Trigonal CoGeO3 from first principles

CoGeO3 was modelled from NiGeO3 (R-3) by rearranging the Ni and Ge atoms into a pattern of space group R32, then replacing Ni by Co.

We optimised the atoms and lattice with plane-wave r2SCAN, keeping the symmetry. For comparison we relaxed it with the hybrid HSE06 and PBEsol.

Computing times, on virtual CPUs of a shared AMD EPYC server
Method | k-points | One run
r2SCAN | 8×8×8 | 2.8 min on 1 CPU
PBEsol | 8×8×8 | 95 s on 1 CPU
r2SCAN+rVV10 | 8×8×8 | 93 s on 1 CPU
HSE06 | 3×3×3 | 79 s on 1 CPU
PBEsol+DMFT (w2dynamics) | 10×10×10 | not given
One run is the wall time to compute the 10-atom cell from scratch, at fixed geometry with those k-points, plus any analysis of its bands, orbitals and charges, which differs between methods. Semilocal runs correct the energies, forces and stresses of HSE06 for a coarse k-mesh, and a single run's time leaves them out. DMFT's k-points and times are for primitive cells, which can have fewer atoms, and one run covers its bands and all the iterations of its loop.

The HSE06 k-mesh is coarse, which can put its gap about 0.05 eV off. Bulk CoGeO3 was computed with parallel spins. At its relaxed geometry under PBEsol, the lower of two antiparallel starts ends within 15 meV per magnetic atom, so the true order is left open.

The crystal is trigonal (R32). Its primitive cell in POSCAR format:
CoGeO3
1.0
2.5207 1.4553 4.4247
-2.5207 1.4553 4.4247
0 -2.9106 4.4247
O Co Ge
6 2 2
Direct
0.418 0.7277 0.0889
0.5337 0.2277 0.9732
0.7534 0.0632 0.418
0.2534 0.9475 0.5337
0.0889 0.3923 0.7534
0.9732 0.508 0.2534
0.8626 0.8369 0.8626
0.6443 0.6186 0.6443
0.152 0.1263 0.152
0.3548 0.3292 0.3548

Property | Method and value
Band gap (eV) | r2SCAN gives 0.79, HSE06 gives 2.98, PBEsol gives 0.00
Formation energy (eV/atom) | r2SCAN gives −1.501, HSE06 gives −1.615, PBEsol gives −1.248
Spin moment per atom (μB) | r2SCAN gives 0.60, HSE06 gives 0.60, PBEsol gives 0.60
Volume per atom (Å³) | r2SCAN gives 9.74, HSE06 gives 9.75, PBEsol gives 9.62
Bulk modulus (GPa) | r2SCAN gives 215, PBEsol gives 214

In r2SCAN the valence edge is mainly Co d; the conduction edge is mainly Co d. Dynamical mean-field theory (PBEsol+DMFT in w2dynamics; U = 8.1 eV and J = 0.88 eV on Co d; a static U of 8 eV on O p) describes the paramagnet at 600 K. Such results depend on U and J, and a gap is typically 0.6 eV off. The paramagnet is an insulator, whose gap is set by a wide band with few states. It has a gap of about 2.6 eV and unscreened d moments of up to 2.9 μB.

A sample of this composition has been made, with a cell that fits C2/c (Zhao et al., 2021).

At 0 K, PBEsol finds no imaginary vibration at the zone centre.